Computed properties of AgInSb (I4mm)

The starting structure is that of In (I4/mmm), with 1/3 of the In replaced by Sb and 1/3 of the In replaced by Ag in one ordered arrangement.

How was it computed?
Structure relaxed by r2SCAN in our DFT code. Also run on that structure: LDA+SOC (GPAW). Relaxed separately: the hybrid HSE06 (our DFT code) and PBEsol (our DFT code).

Computing times, on virtual CPUs of a shared AMD EPYC server
Method | k-points | One run
r2SCAN (our DFT code) | 12×12×12 | 71 s on 1 CPU
r2SCAN (VASP) | 12×12×12 | not given
PBEsol (our DFT code) | 12×12×12 | 48 s on 1 CPU
LDA+SOC (GPAW) | 12×12×12 | not given
MS-B86bl (VASP) | 12×12×12 | not given
r2SCAN+SOC (our DFT code) | 12×12×12 | 2.3 min on 1 CPU
HSE06 (our DFT code) | 10×10×10 | 2 min on 6 CPUs
HSE03 (our DFT code) | 10×10×10 | 2 min on 6 CPUs
RPA@r2SCAN (VASP) | n/a | not given
One run is the wall time to compute the 3-atom cell from scratch, at fixed geometry with those k-points, plus any analysis of its bands, orbitals and charges, which differs between methods. The RPA's time for a cell covers about twenty starts of its program, on the primitive cell and several k-meshes, which count as one run.

A machine-learned potential finds that this structure, once disturbed, distorts and gains at least 40 meV per atom. The Fermi velocity is from interpolated bands, which at times puts it 10 to 20% too low. HSE06 tends to make a metal's bands too wide and its moments too large, so a GGA is often nearer to measurement. The density of states is a broadened average over interpolated bands, and can be 20% or more from the value at the Fermi level itself.

Where are the atoms?
data_AgInSb
_symmetry_space_group_name_H-M 'I4mm'
_symmetry_Int_Tables_number 107
_cell_length_a 3.212
_cell_length_b 3.212
_cell_length_c 13.843
_cell_angle_alpha 90
_cell_angle_beta 90
_cell_angle_gamma 90
loop_
_atom_site_label
_atom_site_fract_x
_atom_site_fract_y
_atom_site_fract_z
Ag1 0 0 0.3321
In1 0 0 0.6855
Sb1 0 0 0.9824

What does the calculation predict?
Formation energy (eV/atom): r2SCAN gives 0.146, HSE06 gives 0.100, PBEsol gives 0.087
Volume per atom (Å³): r2SCAN gives 23.80, HSE06 gives 23.67, PBEsol gives 22.71
Density of states at E_F (states/eV per atom): r2SCAN gives 0.44, HSE06 gives 0.37, PBEsol gives 0.42, LDA+SOC gives 0.46
Highest phonon at Γ (cm⁻¹): PBEsol gives 106
Mean Fermi velocity (10⁵ m/s): r2SCAN gives 8.7, HSE06 gives 10.2, PBEsol gives 8.6, LDA+SOC gives 7.8

It has no band gap in r2SCAN. It has none in HSE06 or HSE03 either.

What is known of its stability?
At 0 K, PBEsol finds it unstable against strain. In r2SCAN it is unstable against its elements. The RPA's numerical error is about 5 meV per atom in a crystal with a clear gap and 15 in one without, or at times three times that, so it doesn't resolve smaller differences. In RPA@r2SCAN (VASP), at the r2SCAN geometry, this crystal's formation energy from the elements is 0.122 eV/atom.